Relaxed structures: Sr2HfRuO6

Biaxial strain was applied to Sr2HfRuO6 in the (100) plane. Positive strain is tensile. The atoms and the rest of the lattice relaxed, so that the only stress is the imposed one.

Sr2HfRuO6 (I4/m), -2% biaxial strain in the (100) plane, spin-polarized, relaxed in PBEsol (VASP):
{"group": "C2/m", "cell": {"a": 7.932, "b": 7.879, "c": 5.503, "beta": 133.89}, "sites": [["Hf", "2a", 0, 0, 0], ["O", "4g", 0, 0.2544, 0], ["O", "4i", 0.2105, 0.5, 0.493], ["O", "4i", 0.2193, 0, 0.927], ["Ru", "2b", 0, 0.5, 0], ["Sr", "4h", 0, 0.2523, 0.5]]}

Sr2HfRuO6 (I4/m), -1% biaxial strain in the (100) plane, spin-polarized, relaxed in PBEsol (VASP):
{"group": "C2/m", "cell": {"a": 7.936, "b": 7.96, "c": 5.559, "beta": 134.45}, "sites": [["Hf", "2a", 0, 0, 0], ["O", "4g", 0, 0.2543, 0], ["O", "4i", 0.2086, 0.5, 0.4919], ["O", "4i", 0.2176, 0, 0.9248], ["Ru", "2b", 0, 0.5, 0], ["Sr", "4h", 0, 0.2512, 0.5]]}

Sr2HfRuO6 (I4/m), +1% biaxial strain in the (100) plane, spin-polarized, relaxed in PBEsol (VASP):
{"group": "C2/m", "cell": {"a": 7.946, "b": 8.12, "c": 5.567, "beta": 134.46}, "sites": [["Hf", "2a", 0, 0, 0], ["O", "4g", 0, 0.2541, 0], ["O", "4i", 0.2068, 0.5, 0.4921], ["O", "4i", 0.2158, 0, 0.9213], ["Ru", "2b", 0, 0.5, 0], ["Sr", "4h", 0, 0.2513, 0.5]]}

Sr2HfRuO6 (I4/m), +2% biaxial strain in the (100) plane, spin-polarized, relaxed in PBEsol (VASP):
{"group": "C2/m", "cell": {"a": 7.953, "b": 8.201, "c": 5.52, "beta": 133.94}, "sites": [["Hf", "2a", 0, 0, 0], ["O", "4g", 0, 0.254, 0], ["O", "4i", 0.2067, 0.5, 0.4933], ["O", "4i", 0.2158, 0, 0.9202], ["Ru", "2b", 0, 0.5, 0], ["Sr", "4h", 0, 0.2527, 0.5]]}

Sr2HfRuO6 (I4/m), +2% biaxial strain in the (100) plane, other dimensions held, spin-polarized, relaxed in PBEsol (VASP):
{"group": "C2/m", "cell": {"a": 8.021, "b": 8.201, "c": 5.615, "beta": 134.43}, "sites": [["Hf", "2a", 0, 0, 0], ["O", "4g", 0, 0.254, 0], ["O", "4i", 0.2099, 0.5, 0.9275], ["O", "4i", 0.2189, 0, 0.51], ["Ru", "2b", 0, 0.5, 0], ["Sr", "4h", 0, 0.2516, 0.5]]}
